Computed properties of B4SbAsP2 (Pm)

B4SbAsP2 was modelled from BP (P63mc) by replacing 50% of the P by As in an ordered pattern, then making a 1 + 1 superlattice of As and Sb (001) planes ({0001} on the underlying hexagonal axes).

VASP relaxed the cell in HSE06, with PBE PAW potentials (B, P, As, Sb_GW), a 520 eV cutoff, Gaussian smearing of 0.02 eV, 25% exact exchange screened at 0.2 1/Å, and energies, forces and stresses corrected to twice the k-points along each axis by r2SCAN's change. A copy was also relaxed with r2SCAN (VASP).

Computing times, on virtual CPUs of a shared Intel Xeon server
Method | k-points | One run
HSE06 (VASP) | 5×3×3 | not given
r2SCAN (VASP) | 7×5×4 | not given
MS2 (GPAW) | 7×5×4 | 2.1 min on 2 CPUs
MGGAC (VASP) | 7×5×4 | not given
RPA@r2SCAN (VASP) | n/a | not given
One run is the wall time to compute the 8-atom cell from scratch, at fixed geometry with those k-points, plus any analysis of its bands, orbitals and charges, which differs between methods. Semilocal runs correct the energies, forces and stresses of HSE06 (VASP) for a coarse k-mesh, and a single run's time leaves them out. The RPA's time for a cell covers about twenty starts of its program, on the primitive cell and several k-meshes, which count as one run.

Spin-orbit coupling is left out of the properties listed below, though the crystal holds Sb. The formation energy's elemental references include orthorhombic P. The HSE06 k-mesh is coarse, which can put its gap about 0.05 eV off.

Band gap (eV): HSE06 gives 0.92, r2SCAN gives 0.46
Formation energy (eV/atom): HSE06 gives −0.109, r2SCAN gives −0.099
Volume per atom (Å³): HSE06 gives 13.47, r2SCAN gives 13.62
Harmonic-mean electron mass (m_e): HSE06 gives 0.281, r2SCAN gives 0.290

In HSE06 the gap is indirect; the valence edge is mainly B p and Sb p. The tight-binding model GFN1-xTB disagrees on the band gap, giving 1.51 eV. PBEsol in the program Quantum ESPRESSO disagrees on the band gap, giving 0.20 eV.

At 0 K, the machine-learned potential PET-OMat-S finds no imaginary vibration in a supercell of 16 atoms. The RPA's numerical error is about 5 meV per atom in a crystal with a clear gap and 15 in one without, or at times three times that, so it doesn't resolve smaller differences. In RPA@r2SCAN (VASP), at the HSE06 geometry, this crystal's formation energy from the elements is −0.144 eV/atom.

data_B4SbAsP2
_symmetry_space_group_name_H-M 'Pm'
_symmetry_Int_Tables_number 6
_cell_length_a 5.548
_cell_length_b 3.34
_cell_length_c 5.817
_cell_angle_alpha 90
_cell_angle_beta 90.02
_cell_angle_gamma 90
loop_
_atom_site_label
_atom_site_fract_x
_atom_site_fract_y
_atom_site_fract_z
B1 0.0137 0.5 0.1556
B2 0.9708 0 0.6768
B3 0.5197 0.5 0.8617
B4 0.497 0 0.3076
P1 0.3777 0.5 0.1616
Sb1 0.3726 0 0.6697
P2 0.8709 0.5 0.8407
As1 0.8745 0 0.3263